Relaxed structures: HfTiMn4

In HfTiMn4, every Hf atom was replaced by Sc, Zr, Nb or Ta. Each began in the structure of HfTiMn4, and the atoms and the lattice relaxed within its symmetry.

HfTiMn4 (F-43m), spin-polarized, relaxed in AM05 (VASP):
{"group": "F-43m", "cell": {"a": 6.754}, "sites": [["Hf", "4a", 0, 0, 0], ["Mn", "16e", 0.1246, 0.1246, 0.6246], ["Ti", "4c", 0.25, 0.25, 0.25]]}

HfTiMn4 (F-43m), spin-polarized, relaxed in mBEEF (VASP) (doubtful):
{"group": "F-43m", "cell": {"a": 6.814}, "sites": [["Hf", "4a", 0, 0, 0], ["Mn", "16e", 0.125, 0.125, 0.625], ["Ti", "4c", 0.25, 0.25, 0.25]]}

ScTiMn4 (F-43m), spin-polarized, relaxed in mBEEF (VASP) (doubtful):
{"group": "F-43m", "cell": {"a": 6.848}, "sites": [["Mn", "16e", 0.1251, 0.1251, 0.6251], ["Sc", "4a", 0, 0, 0], ["Ti", "4c", 0.25, 0.25, 0.25]]}

ZrTiMn4 (F-43m), spin-polarized, relaxed in mBEEF (VASP) (doubtful):
{"group": "F-43m", "cell": {"a": 6.924}, "sites": [["Mn", "16e", 0.125, 0.125, 0.625], ["Ti", "4c", 0.25, 0.25, 0.25], ["Zr", "4a", 0, 0, 0]]}

NbTiMn4 (F-43m), spin-polarized, relaxed in PBEsol (our DFT code):
{"group": "F-43m", "cell": {"a": 6.694}, "sites": [["Mn", "16e", 0.1246, 0.1246, 0.6246], ["Nb", "4a", 0, 0, 0], ["Ti", "4c", 0.25, 0.25, 0.25]]}

NbTiMn4 (F-43m), spin-polarized, relaxed in mBEEF (VASP) (doubtful):
{"group": "F-43m", "cell": {"a": 6.832}, "sites": [["Mn", "16e", 0.1249, 0.1249, 0.6249], ["Nb", "4a", 0, 0, 0], ["Ti", "4c", 0.25, 0.25, 0.25]]}

TaTiMn4 (F-43m), spin-polarized, relaxed in AM05 (VASP):
{"group": "F-43m", "cell": {"a": 6.673}, "sites": [["Mn", "16e", 0.1247, 0.1247, 0.6247], ["Ta", "4a", 0, 0, 0], ["Ti", "4c", 0.25, 0.25, 0.25]]}

TaTiMn4 (F-43m), spin-polarized, relaxed in mBEEF (VASP) (doubtful):
{"group": "F-43m", "cell": {"a": 6.789}, "sites": [["Mn", "16e", 0.125, 0.125, 0.625], ["Ta", "4a", 0, 0, 0], ["Ti", "4c", 0.25, 0.25, 0.25]]}

NbTiMn4 (F-43m), held on the lattice of HfTiMn4, spin-polarized, relaxed in PBEsol (our DFT code):
{"group": "F-43m", "cell": {"a": 6.77}, "sites": [["Mn", "16e", 0.1246, 0.1246, 0.6246], ["Nb", "4a", 0, 0, 0], ["Ti", "4c", 0.25, 0.25, 0.25]]}

NbTiMn4 (F-43m), held on the lattice of HfTiMn4, spin-polarized, relaxed in r2SCAN (our DFT code) (doubtful):
{"group": "F-43m", "cell": {"a": 6.906}, "sites": [["Mn", "16e", 0.1247, 0.1247, 0.6247], ["Nb", "4a", 0, 0, 0], ["Ti", "4c", 0.25, 0.25, 0.25]]}

NbTiMn4 (F-43m), held on the lattice of HfTiMn4, spin-polarized, relaxed in mBEEF (VASP) (doubtful):
{"group": "F-43m", "cell": {"a": 6.811}, "sites": [["Mn", "16e", 0.1249, 0.1249, 0.6249], ["Nb", "4a", 0, 0, 0], ["Ti", "4c", 0.25, 0.25, 0.25]]}
